Computed properties of LuIn3C6N12 (R3)

This crystal was built from Sc2C3N6 (R-3c) by replacing Sc by Lu, then replacing 75% of the Lu by In in an ordered pattern.

Method
The geometry is from r2SCAN (500 eV cutoff) under symmetry constraints. Values from the hybrid HSE06 and PBEsol follow a separate relaxation.

Computing times, on virtual CPUs of a shared AMD EPYC server
Method | k-points | One run
r2SCAN | 4×4×4 | 76 s on 1 CPU
PBEsol | 4×4×4 | 50 s on 1 CPU
r2SCAN+SOC | 4×4×4 | 89 s on 2 CPUs
HSE06 | 3×3×3 | 71 s on 2 CPUs
One run is the wall time to compute the 22-atom cell from scratch, at fixed geometry with those k-points, plus any analysis of its bands, orbitals and charges, which differs between methods. Semilocal runs correct the energies, forces and stresses of HSE06 for a coarse k-mesh, and a single run's time leaves them out.

The formation energy's elemental references include diamond-cubic C. The HSE06 k-mesh is coarse, which can put its gap about 0.05 eV off.

Structure
data_LuIn3C6N12
_symmetry_space_group_name_H-M 'R3'
_symmetry_Int_Tables_number 146
_cell_length_a 6.139
_cell_length_b 6.139
_cell_length_c 29.058
_cell_angle_alpha 90
_cell_angle_beta 90
_cell_angle_gamma 120
loop_
_atom_site_label
_atom_site_fract_x
_atom_site_fract_y
_atom_site_fract_z
C1 0.004 0.31 0.2493
C2 0.3678 0.3294 0.0839
N1 0.3289 0.0566 0.2088
N2 0.338 0.265 0.1243
N3 0.0619 0.3355 0.29
N4 0.6022 0.0084 0.0438
Lu1 0 0 0.3353
In1 0 0 0.6642
In2 0 0 0.1641
In3 0 0 0.8362

Properties
Method | Band gap (eV) | Formation energy (eV/atom) | Volume per atom (Å³) | Mean static permittivity
r2SCAN | 2.95 | −0.289 | 14.37 | 8.9
HSE06 | 3.74 | −0.164 | 14.48 | n/a
PBEsol | 2.45 | −0.182 | 14.37 | 9.5

In r2SCAN the gap is nearly direct; the valence edge is mainly N p; the conduction edge is mainly In s, C p and N p.

Stability
At 0 K, r2SCAN finds no imaginary vibration at the zone centre. Its r2SCAN energy of mixing from Lu2C3N6 and In2C3N6 in the R-3c structure is +5 meV/atom.